Relaxed structures: HfZrNb2Si4

Hydrostatic pressure was applied to HfZrNb2Si4. The atoms and the lattice relaxed at each pressure.

HfZrNb2Si4 (Pmmm), at 3 GPa, relaxed in PBEsol (VASP):
{"group": "Pmmm", "cell": {"a": 3.677, "b": 4.602, "c": 7.558}, "sites": [["Hf", "1g", 0, 0.5, 0.5], ["Nb", "1b", 0.5, 0, 0], ["Nb", "1e", 0, 0.5, 0], ["Si", "2q", 0, 0, 0.2417], ["Si", "2t", 0.5, 0.5, 0.242], ["Zr", "1d", 0.5, 0, 0.5]]}

HfZrNb2Si4 (Pmmm), at 6 GPa, relaxed in PBEsol (VASP):
{"group": "Pmmm", "cell": {"a": 3.662, "b": 4.552, "c": 7.529}, "sites": [["Hf", "1g", 0, 0.5, 0.5], ["Nb", "1b", 0.5, 0, 0], ["Nb", "1e", 0, 0.5, 0], ["Si", "2q", 0, 0, 0.2419], ["Si", "2t", 0.5, 0.5, 0.2421], ["Zr", "1d", 0.5, 0, 0.5]]}

HfZrNb2Si4 (Pmmm), at 9 GPa, relaxed in PBEsol (VASP):
{"group": "Pmmm", "cell": {"a": 3.646, "b": 4.51, "c": 7.502}, "sites": [["Hf", "1g", 0, 0.5, 0.5], ["Nb", "1b", 0.5, 0, 0], ["Nb", "1e", 0, 0.5, 0], ["Si", "2q", 0, 0, 0.242], ["Si", "2t", 0.5, 0.5, 0.2423], ["Zr", "1d", 0.5, 0, 0.5]]}
